Relaxed structures: ZnTe

The crystal structure of ZnTe was changed from wurtzite to zinc blende, P31 or rocksalt. The composition was held, and the atoms and the lattice relaxed within each structure's symmetry.

ZnTe (P63mc), relaxed in optB86b-vdW (VASP):
{"group": "P6_3mc", "cell": {"a": 4.319, "c": 7.123}, "sites": [["Te", "2b", "1/3", "2/3", 0.374], ["Zn", "2b", "1/3", "2/3", 0.001]]}

ZnTe (R3m), relaxed in PBEsol (Quantum ESPRESSO):
{"group": "R3m", "cell": {"a": 4.291, "c": 10.503}, "sites": [["Te", "3a", 0, 0, 0.7766], ["Zn", "3a", 0, 0, 0.0267]]}

ZnTe (R3m), relaxed in optB86b-vdW (VASP):
{"group": "R3m", "cell": {"a": 4.333, "c": 10.607}, "sites": [["Te", "3a", 0, 0, 0.7766], ["Zn", "3a", 0, 0, 0.0267]]}

ZnTe (R3m), relaxed in r2SCAN (GPAW):
{"group": "R3m", "cell": {"a": 4.308, "c": 10.546}, "sites": [["Te", "3a", 0, 0, 0.7766], ["Zn", "3a", 0, 0, 0.0267]]}

ZnTe (Fm-3m), unstable to distortion according to a learned potential, relaxed in optB86b-vdW (VASP):
{"group": "Fm-3m", "cell": {"a": 5.728}, "sites": [["Te", "4b", 0, 0, 0.5], ["Zn", "4a", 0, 0, 0]]}

ZnTe (Fm-3m), unstable to distortion according to a learned potential, relaxed in LDA (CP2K):
{"group": "Fm-3m", "cell": {"a": 5.631}, "sites": [["Te", "4b", 0, 0, 0.5], ["Zn", "4a", 0, 0, 0]]}
